Relaxed structures: ZrC

The outermost plane of Zr on both faces of a (110) film of ZrC was replaced by Ti, Nb or Hf. The film has 10 atoms in its cell. They relaxed, at the in-plane lattice that an earlier step gave it.

A (110) film of ZrC, about 8 Å thick, relaxed in PBEsol:
10
Lattice="3.3015 0 0 0 4.669 0 0 0 19.603" pbc="T T F"
C 1.651 0 6.576
Zr 1.651 2.334 6.628
Zr 0 0 8.131
C 0 2.334 8.083
C 1.651 0 9.801
Zr 1.651 2.334 9.801
Zr 0 0 11.472
C 0 2.334 11.52
C 1.651 0 13.027
Zr 1.651 2.334 12.975

A (110) film of ZrC, about 8 Å thick, with Ti for the outermost Zr, relaxed in PBEsol:
10
Lattice="3.3015 0 0 0 4.669 0 0 0 19.4512" pbc="T T F"
C 1.651 0 6.555
Ti 1.651 2.334 6.743
Zr 0 0 8.044
C 0 2.334 7.994
C 1.651 0 9.726
Zr 1.651 2.334 9.726
Zr 0 0 11.407
C 0 2.334 11.457
Ti 1.651 2.334 12.708
C 1.651 0 12.896

A (110) film of ZrC, about 8 Å thick, with Nb for the outermost Zr, relaxed in PBEsol:
10
Lattice="3.3015 0 0 0 4.669 0 0 0 19.4512" pbc="T T F"
C 1.651 0 6.499
Nb 1.651 2.334 6.697
C 0 2.334 8
Zr 0 0 8.053
C 1.651 0 9.726
Zr 1.651 2.334 9.726
Zr 0 0 11.399
C 0 2.334 11.451
Nb 1.651 2.334 12.754
C 1.651 0 12.952

A (110) film of ZrC, about 8 Å thick, with Hf for the outermost Zr, relaxed in PBEsol:
10
Lattice="3.3015 0 0 0 4.669 0 0 0 19.4512" pbc="T T F"
C 1.651 0 6.491
Hf 1.651 2.334 6.588
C 0 2.334 8
Zr 0 0 8.05
C 1.651 0 9.726
Zr 1.651 2.334 9.726
Zr 0 0 11.401
C 0 2.334 11.451
Hf 1.651 2.334 12.863
C 1.651 0 12.96
